Monoclinic WNb2SnS8 from first principles

This crystal was built from WTi2SnS8 (C2/m; itself made from SnS2 by substitution) by replacing Ti by Nb.

Structure relaxed by PBE in the program VASP. Relaxed separately: the machine-learned potential PET-OMAD-S.

Computing times, on virtual CPUs of a shared server
Method | k-points | One run
PBE (VASP) | 5×5×5 | 5.1 min on 2 CPUs
TPSS (VASP) | 5×5×5 | 3.8 min on 6 CPUs
PET-OMAD-S | n/a | under 1 s on 1 CPU
One run is the wall time to compute the 12-atom cell from scratch, at fixed geometry with those k-points, plus any analysis of its bands, orbitals and charges, which differs between methods.

A machine-learned potential finds that this structure, once disturbed, distorts and gains at least 12 meV per atom. The density of states is a broadened average over interpolated bands, and can be 20% or more from the value at the Fermi level itself. The formation energy's elemental references include the S8 molecule.

Method | Formation energy (eV/atom) | Volume per atom (Å³) | Bulk modulus (GPa) | Density of states within 0.4 eV of E_F (states/eV per atom)
PBE | −0.711 | 21.86 | n/a | 0.38
PET-OMAD-S | −0.763 | 20.30 | 46 | n/a

It has no band gap in PBE, and the states at the Fermi level are mainly Nb d, S p and W d. The tight-binding model GFN1-xTB disagrees on the density of states within 0.4 eV of E_F, giving 0.63 states/eV per atom.

At 0 K, PET-OMAD-S finds no imaginary vibration at the zone centre.

The crystal is monoclinic (C2/m). Its primitive cell in extended XYZ format, in Å:
12
Lattice="-4.5229 3.4381 5.1056 -4.5229 -3.4381 5.1056 7.6049 0 -0.1484" pbc="T T T"
S -0.466 0 2.594
S -2.445 1.696 5.024
S -2.445 -1.696 5.024
S 3.577 0 2.301
S -0.975 0 7.468
S 1.004 -1.696 5.039
S 1.004 1.696 5.039
S -5.018 0 7.762
Nb -2.261 -1.719 2.553
Nb -2.261 1.719 2.553
Sn -4.523 0 5.106
W -0.72 0 5.031